Relaxed structures: Sc2PbTiO6

In Sc2PbTiO6, every Ti atom was replaced by Zr or Hf. Each began in the structure of Sc2PbTiO6, and the atoms and the lattice relaxed within its symmetry.

Sc2PbTiO6 (R3), relaxed in vdW-DF3-opt1 (Quantum ESPRESSO):
{"group": "R3", "cell": {"a": 5.425, "c": 14.511}, "sites": [["O", "9b", 0.0101, 0.3423, 0.7069], ["O", "9b", 0.0296, 0.585, 0.5521], ["Pb", "3a", 0, 0, 0.5182], ["Sc", "3a", 0, 0, 0.2895], ["Sc", "3a", 0, 0, 0.7782], ["Ti", "3a", 0, 0, 0.9834]]}

Sc2PbTiO6 (R3), relaxed in HSE06 (our DFT code):
{"group": "R3", "cell": {"a": 5.426, "c": 14.581}, "sites": [["O", "9b", 0.0127, 0.3423, 0.7058], ["O", "9b", 0.031, 0.5874, 0.5529], ["Pb", "3a", 0, 0, 0.5193], ["Sc", "3a", 0, 0, 0.2897], ["Sc", "3a", 0, 0, 0.7784], ["Ti", "3a", 0, 0, 0.9826]]}

Sc2PbHfO6 (R3), relaxed in vdW-DF3-opt1 (Quantum ESPRESSO):
{"group": "R3", "cell": {"a": 5.537, "c": 14.569}, "sites": [["Hf", "3a", 0, 0, 0.987], ["O", "9b", 0.0052, 0.3474, 0.0426], ["O", "9b", 0.0265, 0.5833, 0.5508], ["Pb", "3a", 0, 0, 0.5151], ["Sc", "3a", 0, 0, 0.2862], ["Sc", "3a", 0, 0, 0.7778]]}

Sc2PbHfO6 (R3), held on the lattice of Sc2PbTiO6, relaxed in r2SCAN (our DFT code):
{"group": "R3", "cell": {"a": 5.437, "c": 14.582}, "sites": [["Hf", "3a", 0, 0, 0.0131], ["O", "9b", 0.0158, 0.3403, 0.2905], ["O", "9b", 0.1121, 0.754, 0.7833], ["Pb", "3a", 0, 0, 0.4848], ["Sc", "3a", 0, 0, 0.2216], ["Sc", "3a", 0, 0, 0.7129]]}

Sc2PbHfO6 (R3), held on the lattice of Sc2PbTiO6, relaxed in PBEsol (our DFT code):
{"group": "R3", "cell": {"a": 5.414, "c": 14.493}, "sites": [["Hf", "3a", 0, 0, 0.9871], ["O", "9b", 0.0082, 0.3505, 0.0431], ["O", "9b", 0.0243, 0.5774, 0.5496], ["Pb", "3a", 0, 0, 0.5155], ["Sc", "3a", 0, 0, 0.2872], ["Sc", "3a", 0, 0, 0.7782]]}

Sc2PbHfO6 (R3), held on the lattice of Sc2PbTiO6, relaxed in HSE06 (our DFT code):
{"group": "R3", "cell": {"a": 5.426, "c": 14.58}, "sites": [["Hf", "3a", 0, 0, 0.9867], ["O", "9b", 0.0067, 0.3499, 0.0426], ["O", "9b", 0.0249, 0.5797, 0.5502], ["Pb", "3a", 0, 0, 0.5153], ["Sc", "3a", 0, 0, 0.2872], ["Sc", "3a", 0, 0, 0.7786]]}
